Relaxed structures: Mg4ZnO5

Biaxial strain was applied to Mg4ZnO5 in the (001) plane. Positive strain is tensile. The atoms and the rest of the lattice relaxed, so that the only stress is the imposed one.

Mg4ZnO5 (I4/mmm), relaxed in r2SCAN (VASP):
{"group": "I4/mmm", "cell": {"a": 2.98, "c": 21.06}, "sites": [["Mg", "4e", 0, 0, 0.2005], ["Mg", "4e", 0, 0, 0.3999], ["O", "2b", 0, 0, 0.5], ["O", "4e", 0, 0, 0.1014], ["O", "4e", 0, 0, 0.2998], ["Zn", "2a", 0, 0, 0]]}

Mg4ZnO5 (I4/mmm), -1.2% biaxial strain in the (001) plane, relaxed in r2SCAN (VASP):
{"group": "I4/mmm", "cell": {"a": 2.944, "c": 21.245}, "sites": [["Mg", "4e", 0, 0, 0.2006], ["Mg", "4e", 0, 0, 0.3997], ["O", "2b", 0, 0, 0.5], ["O", "4e", 0, 0, 0.1016], ["O", "4e", 0, 0, 0.2997], ["Zn", "2a", 0, 0, 0]]}

Mg4ZnO5 (I4/mmm), -1.2% biaxial strain in the (001) plane, relaxed in PBEsol (VASP):
{"group": "I4/mmm", "cell": {"a": 2.952, "c": 21.295}, "sites": [["Mg", "4e", 0, 0, 0.2005], ["Mg", "4e", 0, 0, 0.4], ["O", "2b", 0, 0, 0.5], ["O", "4e", 0, 0, 0.1013], ["O", "4e", 0, 0, 0.2998], ["Zn", "2a", 0, 0, 0]]}

Mg4ZnO5 (I4/mmm), +1.2% biaxial strain in the (001) plane, relaxed in r2SCAN (VASP):
{"group": "I4/mmm", "cell": {"a": 3.016, "c": 20.887}, "sites": [["Mg", "4e", 0, 0, 0.2004], ["Mg", "4e", 0, 0, 0.4001], ["O", "2b", 0, 0, 0.5], ["O", "4e", 0, 0, 0.1012], ["O", "4e", 0, 0, 0.2999], ["Zn", "2a", 0, 0, 0]]}

Mg4ZnO5 (I4/mmm), +1.2% biaxial strain in the (001) plane, relaxed in PBEsol (VASP):
{"group": "I4/mmm", "cell": {"a": 3.024, "c": 20.928}, "sites": [["Mg", "4e", 0, 0, 0.2003], ["Mg", "4e", 0, 0, 0.4004], ["O", "2b", 0, 0, 0.5], ["O", "4e", 0, 0, 0.101], ["O", "4e", 0, 0, 0.3], ["Zn", "2a", 0, 0, 0]]}

Mg4ZnO5 (I4/mmm), +2.4% biaxial strain in the (001) plane, relaxed in r2SCAN (VASP):
{"group": "I4/mmm", "cell": {"a": 3.051, "c": 20.725}, "sites": [["Mg", "4e", 0, 0, 0.2004], ["Mg", "4e", 0, 0, 0.4003], ["O", "2b", 0, 0, 0.5], ["O", "4e", 0, 0, 0.1011], ["O", "4e", 0, 0, 0.3], ["Zn", "2a", 0, 0, 0]]}

Mg4ZnO5 (I4/mmm), +2.4% biaxial strain in the (001) plane, relaxed in PBEsol (VASP):
{"group": "I4/mmm", "cell": {"a": 3.06, "c": 20.766}, "sites": [["Mg", "4e", 0, 0, 0.2003], ["Mg", "4e", 0, 0, 0.4006], ["O", "2b", 0, 0, 0.5], ["O", "4e", 0, 0, 0.1008], ["O", "4e", 0, 0, 0.3], ["Zn", "2a", 0, 0, 0]]}

Mg4ZnO5 (I4/mmm), +2.4% biaxial strain in the (001) plane, other dimensions held, relaxed in r2SCAN (VASP):
{"group": "I4/mmm", "cell": {"a": 3.051, "c": 21.059}, "sites": [["Mg", "4e", 0, 0, 0.2004], ["Mg", "4e", 0, 0, 0.4002], ["O", "2b", 0, 0, 0.5], ["O", "4e", 0, 0, 0.1011], ["O", "4e", 0, 0, 0.2999], ["Zn", "2a", 0, 0, 0]]}

Mg4ZnO5 (I4/mmm), +2.4% biaxial strain in the (001) plane, other dimensions held, relaxed in PBEsol (VASP):
{"group": "I4/mmm", "cell": {"a": 3.06, "c": 21.105}, "sites": [["Mg", "4e", 0, 0, 0.2003], ["Mg", "4e", 0, 0, 0.4006], ["O", "2b", 0, 0, 0.5], ["O", "4e", 0, 0, 0.1008], ["O", "4e", 0, 0, 0.3], ["Zn", "2a", 0, 0, 0]]}
